Relaxed structures: FePtPdNi

A uniaxial stress strained FePtPdNi along [001]. Positive strain is tensile. Indices refer to the conventional cell of the ordered crystal (Pmmm). On the tetragonal axes of the simpler crystal in which Fe and Ni aren't told apart, [001] is of the type <100>. The atoms and the rest of the lattice relaxed, so that the only stress is the imposed one.

FePtPdNi (Pmmm), -2% uniaxial strain along [001], spin-polarized, relaxed in PBE (GPAW):
{"group": "Pmmm", "cell": {"a": 3.713, "b": 3.788, "c": 3.873}, "sites": [["Fe", "1a", 0, 0, 0], ["Ni", "1g", 0, 0.5, 0.5], ["Pd", "1f", 0.5, 0.5, 0], ["Pt", "1d", 0.5, 0, 0.5]]}

FePtPdNi (Pmmm), -1% uniaxial strain along [001], spin-polarized, relaxed in PBE (GPAW):
{"group": "Pmmm", "cell": {"a": 3.697, "b": 3.827, "c": 3.86}, "sites": [["Fe", "1a", 0, 0, 0], ["Ni", "1g", 0, 0.5, 0.5], ["Pd", "1f", 0.5, 0.5, 0], ["Pt", "1d", 0.5, 0, 0.5]]}

FePtPdNi (Pmmm), +1% uniaxial strain along [001], spin-polarized, relaxed in PBE (GPAW):
{"group": "Pmmm", "cell": {"a": 3.668, "b": 3.835, "c": 3.904}, "sites": [["Fe", "1a", 0, 0, 0], ["Ni", "1g", 0, 0.5, 0.5], ["Pd", "1d", 0.5, 0, 0.5], ["Pt", "1f", 0.5, 0.5, 0]]}

FePtPdNi (Pmmm), +2% uniaxial strain along [001], spin-polarized, relaxed in PBE (GPAW):
{"group": "Pmmm", "cell": {"a": 3.653, "b": 3.826, "c": 3.943}, "sites": [["Fe", "1a", 0, 0, 0], ["Ni", "1g", 0, 0.5, 0.5], ["Pd", "1d", 0.5, 0, 0.5], ["Pt", "1f", 0.5, 0.5, 0]]}

FePtPdNi (Pmmm), +2% uniaxial strain along [001], other dimensions held, spin-polarized, relaxed in PBE (GPAW):
{"group": "Pmmm", "cell": {"a": 3.682, "b": 3.847, "c": 3.943}, "sites": [["Fe", "1a", 0, 0, 0], ["Ni", "1g", 0, 0.5, 0.5], ["Pd", "1d", 0.5, 0, 0.5], ["Pt", "1f", 0.5, 0.5, 0]]}
